Relaxed structures: CrPt12Pd3

The amount of Fe in CrPt12Pd3 was varied, by putting it in place of one Pt atom (site 2 of 5) in cells of 32 and 16 atoms. In each cell the atoms and the lattice relaxed.

CrPt12Pd3 (P4/mmm), spin-polarized, relaxed in PBEsol:
{"group": "P4/mmm", "cell": {"a": 3.886, "c": 15.608}, "sites": [["Cr", "1a", 0, 0, 0], ["Pd", "1b", 0, 0, 0.5], ["Pd", "2g", 0, 0, 0.248], ["Pt", "1c", 0.5, 0.5, 0], ["Pt", "1d", 0.5, 0.5, 0.5], ["Pt", "2h", 0.5, 0.5, 0.2477], ["Pt", "4i", 0, 0.5, 0.1202], ["Pt", "4i", 0, 0.5, 0.3743]]}

CrPt12Pd3 (P4/mmm), spin-polarized, relaxed in HSE06 (doubtful):
{"group": "P4/mmm", "cell": {"a": 3.929, "c": 15.599}, "sites": [["Cr", "1a", 0, 0, 0], ["Pd", "1b", 0, 0, 0.5], ["Pd", "2g", 0, 0, 0.2501], ["Pt", "1c", 0.5, 0.5, 0], ["Pt", "1d", 0.5, 0.5, 0.5], ["Pt", "2h", 0.5, 0.5, 0.2479], ["Pt", "4i", 0, 0.5, 0.1213], ["Pt", "4i", 0, 0.5, 0.3752]]}

Fe substituting for Pt (site 2 of 5) in CrPt12Pd3 (P4/mmm), 4.17% Fe, spin-polarized, relaxed in r2SCAN:
{"group": "I4/mmm", "cell": {"a": 5.539, "c": 31.326}, "sites": [["Cr", "4d", 0, 0.5, 0.25], ["Fe", "2b", 0, 0, 0.5], ["Pd", "4c", 0, 0.5, 0], ["Pd", "8g", 0, 0.5, 0.1245], ["Pt", "2a", 0, 0, 0], ["Pt", "4e", 0, 0, 0.1265], ["Pt", "4e", 0, 0, 0.25], ["Pt", "4e", 0, 0, 0.3744], ["Pt", "16m", 0.2476, 0.2476, 0.4386], ["Pt", "16m", 0.2496, 0.2496, 0.3106]]}

Fe substituting for Pt (site 2 of 5) in CrPt12Pd3 (P4/mmm), 4.17% Fe, spin-polarized, relaxed in PBEsol:
{"group": "I4/mmm", "cell": {"a": 5.502, "c": 31.007}, "sites": [["Cr", "4d", 0, 0.5, 0.25], ["Fe", "2b", 0, 0, 0.5], ["Pd", "4c", 0, 0.5, 0], ["Pd", "8g", 0, 0.5, 0.1251], ["Pt", "2a", 0, 0, 0], ["Pt", "4e", 0, 0, 0.1263], ["Pt", "4e", 0, 0, 0.25], ["Pt", "4e", 0, 0, 0.3743], ["Pt", "16m", 0.2476, 0.2476, 0.4383], ["Pt", "16m", 0.2497, 0.2497, 0.3102]]}

Fe substituting for Pt (site 2 of 5) in CrPt12Pd3 (P4/mmm), 8.33% Fe, spin-polarized, relaxed in r2SCAN:
{"group": "P4/mmm", "cell": {"a": 3.909, "c": 15.626}, "sites": [["Cr", "1a", 0, 0, 0], ["Fe", "1d", 0.5, 0.5, 0.5], ["Pd", "1b", 0, 0, 0.5], ["Pd", "2g", 0, 0, 0.2531], ["Pt", "1c", 0.5, 0.5, 0], ["Pt", "2h", 0.5, 0.5, 0.248], ["Pt", "4i", 0, 0.5, 0.1214], ["Pt", "4i", 0, 0.5, 0.3798]]}

Fe substituting for Pt (site 2 of 5) in CrPt12Pd3 (P4/mmm), 8.33% Fe, spin-polarized, relaxed in PBEsol:
{"group": "P4/mmm", "cell": {"a": 3.878, "c": 15.505}, "sites": [["Cr", "1a", 0, 0, 0], ["Fe", "1d", 0.5, 0.5, 0.5], ["Pd", "1b", 0, 0, 0.5], ["Pd", "2g", 0, 0, 0.2521], ["Pt", "1c", 0.5, 0.5, 0], ["Pt", "2h", 0.5, 0.5, 0.2484], ["Pt", "4i", 0, 0.5, 0.1208], ["Pt", "4i", 0, 0.5, 0.3795]]}

Fe substituting for Pt (site 2 of 5) in CrPt12Pd3 (P4/mmm), 8.33% Fe, spin-polarized, relaxed in HSE06:
{"group": "P4/mmm", "cell": {"a": 3.918, "c": 15.502}, "sites": [["Cr", "1a", 0, 0, 0], ["Fe", "1d", 0.5, 0.5, 0.5], ["Pd", "1b", 0, 0, 0.5], ["Pd", "2g", 0, 0, 0.2535], ["Pt", "1c", 0.5, 0.5, 0], ["Pt", "2h", 0.5, 0.5, 0.2471], ["Pt", "4i", 0, 0.5, 0.1211], ["Pt", "4i", 0, 0.5, 0.3796]]}
